Relaxed structures: VFe2Al

The amount of Zn in strained VFe2Al was varied, by putting it in place of one Fe atom in cells of 32, 16 and 8 atoms. In each cell the atoms and the lattice normal to the strained plane relaxed.

VFe2Al (Immm), under +2% of biaxial strain in the (110) plane, relaxed in PBE (VASP):
{"group": "Immm", "cell": {"a": 3.972, "b": 4.125, "c": 5.833}, "sites": [["Al", "2a", 0, 0, 0], ["Fe", "4j", 0, 0.5, 0.2483], ["V", "2c", 0, 0, 0.5]]}

VFe2Al (Immm), under +2% of biaxial strain in the (110) plane, relaxed in PW91 (ABINIT):
{"group": "Immm", "cell": {"a": 3.969, "b": 4.125, "c": 5.833}, "sites": [["Al", "2a", 0, 0, 0], ["Fe", "4j", 0, 0.5, 0.2483], ["V", "2c", 0, 0, 0.5]]}

VFe2Al (Immm), under +2% of biaxial strain in the (110) plane, relaxed in rSCAN (GPAW):
{"group": "Immm", "cell": {"a": 3.937, "b": 4.125, "c": 5.833}, "sites": [["Al", "2a", 0, 0, 0], ["Fe", "4j", 0, 0.5, 0.248], ["V", "2c", 0, 0, 0.5]]}

VFe2Al (Immm), under +2% of biaxial strain in the (110) plane, relaxed in r2SCAN (VASP):
{"group": "Immm", "cell": {"a": 3.929, "b": 4.125, "c": 5.833}, "sites": [["Al", "2a", 0, 0, 0], ["Fe", "4j", 0, 0.5, 0.2479], ["V", "2c", 0, 0, 0.5]]}

VFe2Al (Immm), under +2% of biaxial strain in the (110) plane, relaxed in optB88-vdW (CP2K):
{"group": "Immm", "cell": {"a": 3.958, "b": 4.125, "c": 5.833}, "sites": [["Al", "2a", 0, 0, 0], ["Fe", "4j", 0, 0.5, 0.2482], ["V", "2c", 0, 0, 0.5]]}

Zn substituting for Fe in VFe2Al (Immm), under +2% of biaxial strain in the (110) plane, 6.25% Zn, relaxed in PBE (VASP):
32
Lattice="0 0 7.9959 -4.1246 -5.8331 -3.9979 4.1246 -5.8331 -3.9979" pbc="T T T"
Fe 0 -10.194 -5.997
Al 0 -11.642 -3.974
V 0 -8.742 -4.007
Fe -2.065 -7.281 -3.996
Fe 2.065 -7.281 -3.996
Fe 0 -10.195 -1.999
Al -2.042 -8.766 -1.999
Al 2.042 -8.766 -1.999
Fe 0 -7.297 -1.999
V -2.019 -5.803 -1.999
V 2.019 -5.803 -1.999
Fe 0 -4.371 -1.999
Al 0 -11.642 -0.024
V 0 -8.742 0.009
Fe -2.065 -7.281 -0.002
Fe 2.065 -7.281 -0.002
Al 0 -5.846 0.014
Fe -2.058 -4.381 -0.001
Fe 2.058 -4.381 -0.001
V 0 -2.965 -0.049
Al -2.048 -8.739 1.999
Al 2.048 -8.739 1.999
Fe 0 -7.302 1.999
V -2.053 -5.841 1.999
V 2.053 -5.841 1.999
Fe 0 -4.373 1.999
Zn 0 -1.456 1.999
Al 0 -5.846 3.984
Fe -2.058 -4.381 3.999
Fe 2.058 -4.381 3.999
V 0 -2.965 4.047
Fe 0 -1.468 5.997

Zn substituting for Fe in VFe2Al (Immm), under +2% of biaxial strain in the (110) plane, 6.25% Zn, relaxed in optB88-vdW (CP2K):
32
Lattice="0 0 7.9699 -4.1246 -5.8331 -3.985 4.1246 -5.8331 -3.985" pbc="T T T"
Fe 0 -10.191 -5.977
Al 0 -11.64 -3.959
V 0 -8.741 -3.994
Fe -2.064 -7.28 -3.983
Fe 2.064 -7.28 -3.983
Fe 0 -10.193 -1.992
Al -2.04 -8.768 -1.992
Al 2.04 -8.768 -1.992
Fe 0 -7.297 -1.992
V -2.021 -5.805 -1.992
V 2.021 -5.805 -1.992
Fe 0 -4.37 -1.992
Al 0 -11.64 -0.026
V 0 -8.741 0.009
Fe -2.064 -7.28 -0.002
Fe 2.064 -7.28 -0.002
Al 0 -5.846 0.013
Fe -2.058 -4.381 -0.001
Fe 2.058 -4.381 -0.001
V 0 -2.967 -0.047
Al -2.049 -8.739 1.992
Al 2.049 -8.739 1.992
Fe 0 -7.303 1.992
V -2.053 -5.842 1.992
V 2.053 -5.842 1.992
Fe 0 -4.376 1.992
Zn 0 -1.456 1.992
Al 0 -5.846 3.972
Fe -2.058 -4.381 3.986
Fe 2.058 -4.381 3.986
V 0 -2.967 4.032
Fe 0 -1.468 5.977

Zn substituting for Fe in VFe2Al (Immm), under +2% of biaxial strain in the (110) plane, 12.5% Zn, relaxed in PBE (VASP):
16
Lattice="-4.1246 0 4.022 -4.1246 0 -4.022 0 -5.8331 -4.022" pbc="T T T"
Fe -4.125 -4.359 -6.033
V -4.125 -2.956 -4.077
Al -4.125 -5.823 -4.007
Fe -6.187 -4.378 -4.022
Fe -2.062 -4.378 -4.022
V -6.133 -5.808 -2.011
V -2.116 -5.808 -2.011
Fe -4.125 -4.377 -2.011
Al -6.196 -2.923 -2.011
Al -2.053 -2.923 -2.011
Zn -4.125 -1.456 -2.011
Al -4.125 -5.823 -0.015
Fe -6.187 -1.448 0
Fe -2.062 -1.448 0
V -4.125 -2.956 0.055
Fe -4.125 -1.466 2.011

Zn substituting for Fe in VFe2Al (Immm), under +2% of biaxial strain in the (110) plane, 12.5% Zn, relaxed in optB88-vdW (CP2K):
16
Lattice="-4.1246 0 4.0097 -4.1246 0 -4.0097 0 -5.8331 -4.0097" pbc="T T T"
Fe -4.125 -4.356 -6.014
V -4.125 -2.956 -4.062
Al -4.125 -5.821 -3.993
Fe -6.187 -4.38 -4.01
Fe -2.062 -4.38 -4.01
V -6.135 -5.81 -2.005
V -2.114 -5.81 -2.005
Fe -4.125 -4.381 -2.005
Al -6.197 -2.925 -2.005
Al -2.052 -2.925 -2.005
Zn -4.125 -1.453 -2.005
Al -4.125 -5.821 -0.017
Fe -6.187 -1.446 0
Fe -2.062 -1.446 0
V -4.125 -2.956 0.052
Fe -4.125 -1.467 2.005

Zn substituting for Fe in VFe2Al (Immm), under +2% of biaxial strain in the (110) plane, 25% Zn, relaxed in PBE (VASP):
8
Lattice="0 0 -4.0722 -4.1246 0 0 0 5.8331 0" pbc="T T T"
V -2.062 0.063 -2.036
Fe 0 1.464 -2.036
Al -2.062 2.902 -2.036
Zn 0 4.373 -2.036
Al 0 0.018 0
Fe -2.062 1.46 0
V 0 2.834 0
Fe -2.062 4.386 0

Zn substituting for Fe in VFe2Al (Immm), under +2% of biaxial strain in the (110) plane, 25% Zn, relaxed in PW91 (ABINIT):
8
Lattice="0 0 -4.0685 -4.1246 0 0 0 5.8331 0" pbc="T T T"
V -2.062 0.061 -2.034
Fe 0 1.464 -2.034
Al -2.062 2.902 -2.034
Zn 0 4.373 -2.034
Al 0 0.018 0
Fe -2.062 1.461 0
V 0 2.834 0
Fe -2.062 4.387 0

Zn substituting for Fe in VFe2Al (Immm), under +2% of biaxial strain in the (110) plane, 25% Zn, relaxed in r2SCAN (VASP):
8
Lattice="0 0 -4.0202 -4.1246 0 0 0 5.8331 0" pbc="T T T"
V -2.062 0.048 -2.01
Fe 0 1.468 -2.01
Al -2.062 2.901 -2.01
Zn 0 4.372 -2.01
Al 0 0.022 0
Fe -2.062 1.461 0
V 0 2.833 0
Fe -2.062 4.394 0

Zn substituting for Fe in VFe2Al (Immm), under +2% of biaxial strain in the (110) plane, 25% Zn, relaxed in optB88-vdW (CP2K):
8
Lattice="0 0 -4.061 -4.1246 0 0 0 5.8331 0" pbc="T T T"
V -2.062 0.059 -2.031
Fe 0 1.465 -2.031
Al -2.062 2.899 -2.031
Zn 0 4.372 -2.031
Al 0 0.02 0
Fe -2.062 1.463 0
V 0 2.831 0
Fe -2.062 4.39 0
